Relaxed structures: CsPbBr2I

A uniaxial stress strained CsPbBr2I along [100]. Positive strain is tensile. Indices refer to the conventional cell of the ordered crystal (Amm2). The atoms and the rest of the lattice relaxed, so that the only stress is the imposed one.

CsPbBr2I (Amm2), -1.5% uniaxial strain along [100], relaxed in PBEsol (VASP):
{"group": "Amm2", "cell": {"a": 5.989, "b": 11.749, "c": 12.29}, "sites": [["Br", "2a", 0, 0, 0.48], ["Br", "2b", 0.5, 0, 0.246], ["Br", "4e", 0.5, 0.25, 0.9705], ["Cs", "4d", 0, 0.2352, 0.2809], ["I", "2a", 0, 0, 0.0447], ["I", "2b", 0.5, 0, 0.7429], ["Pb", "2b", 0.5, 0, 0.4853], ["Pb", "2b", 0.5, 0, 0.9983]]}

CsPbBr2I (Amm2), +1.5% uniaxial strain along [100], relaxed in PBEsol (VASP):
{"group": "Amm2", "cell": {"a": 6.171, "b": 11.695, "c": 12.213}, "sites": [["Br", "2a", 0, 0, 0.4814], ["Br", "2b", 0.5, 0, 0.246], ["Br", "4e", 0.5, 0.25, 0.4699], ["Cs", "4d", 0, 0.2373, 0.2844], ["I", "2a", 0, 0, 0.0291], ["I", "2b", 0.5, 0, 0.7442], ["Pb", "2b", 0.5, 0, 0.0028], ["Pb", "2b", 0.5, 0, 0.4879]]}

CsPbBr2I (Amm2), +3% uniaxial strain along [100], relaxed in PBEsol (VASP):
{"group": "Amm2", "cell": {"a": 6.263, "b": 11.676, "c": 12.192}, "sites": [["Br", "2a", 0, 0, 0.4819], ["Br", "2b", 0.5, 0, 0.246], ["Br", "4e", 0.5, 0.25, 0.9696], ["Cs", "4d", 0, 0.239, 0.2868], ["I", "2a", 0, 0, 0.0219], ["I", "2b", 0.5, 0, 0.7444], ["Pb", "2b", 0.5, 0, 0.0042], ["Pb", "2b", 0.5, 0, 0.4887]]}

CsPbBr2I (Amm2), +3% uniaxial strain along [100], other dimensions held, relaxed in PBEsol (VASP):
{"group": "Amm2", "cell": {"a": 6.263, "b": 11.721, "c": 12.245}, "sites": [["Br", "2a", 0, 0, 0.481], ["Br", "2b", 0.5, 0, 0.2457], ["Br", "4e", 0.5, 0.25, 0.4697], ["Cs", "4d", 0, 0.2378, 0.2876], ["I", "2a", 0, 0, 0.0229], ["I", "2b", 0.5, 0, 0.7441], ["Pb", "2b", 0.5, 0, 0.0036], ["Pb", "2b", 0.5, 0, 0.4882]]}
